Magnetic moments of Sm2Fe3As4 (Ibam)

The starting structure is that of Ba2Cu3P4 (Ibam), with Ba replaced by Sm, Cu replaced by Fe, and P replaced by As.

Method
VASP relaxed the atoms and the lattice in PBE, with PBE PAW potentials (Fe_pv, As, Sm_3), a 520 eV cutoff, Gaussian smearing of 0.1 eV and 5×5×5 k-points along the computed cell's own vectors. The spins are collinear and spin–orbit coupling is left out, so no moment has an orbital part. An atom's moment is the part within a sphere round it, so the atoms' moments needn't add up to the cell's.

Computing times, on virtual CPUs of a shared Intel Xeon server
Method | k-points | Work | Runs | Total CPU time
PBE (VASP) | 5×5×5 | 1 cell of 18 atoms, relaxed | 5 | 10 h
A total includes any relaxation, mostly from another method's geometry, and further runs for band edges, spin states, other properties or references, whose cells and meshes can differ.

The 4f electrons of Sm are frozen in the core, as in Sm³⁺, so no computed moment includes theirs. By Hund's rules the free ion has 0.71 μB, from spin and orbit together, and a crystal's field can lower that. The PBE formation energy is against the pure elements, each relaxed by the same method, and has no fitted corrections. In a test on known compounds, such values lay typically 0.05 eV per atom from measured enthalpies, and over 0.18 in one case of ten. It doesn't show whether the crystal is stable against other compounds.

Structure
The crystal is orthorhombic, Ibam (No. 72), with a = 10.045 Å, b = 11.285 Å, c = 5.574 Å. These and the sites are of the conventional cell, and the computed one has 18 atoms.

Element | Site | Position | Spin moment in PBE, without the 4f electrons of Sm (μB)
Fe | 4b | 0, 1/2, 1/4 | 0.00
Fe | 8g | 0, 0.2513, 1/4 | 0.00
As | 8j | 0.1202, 0.3758, 0 | 0.00
As | 8j | 0.4032, 0.3871, 0 | 0.00
Sm | 8j | 0.2473, 0.1276, 0 | 0.00

Results
Net spin moment of the 18-atom cell, without the 4f electrons of Sm: PBE gives 0.00 μB
Formation energy: PBE gives −0.708 eV/atom
Volume: PBE gives 17.55 Å³ per atom

In PBE the state given has no atom with a moment of 0.1 μB or more, and no gap or one of under 0.1 eV. Its spins started with sizes of 3 μB on Fe. The crystal was first relaxed from a start with parallel spins, and two other patterns of signs were then tried at that geometry. Both ended with much the same moments as the first. An order that wasn't tried may lie lower. The relaxation kept the symmetry of the atoms and their starting spins. Any distortions of under 0.02 Å were then averaged out.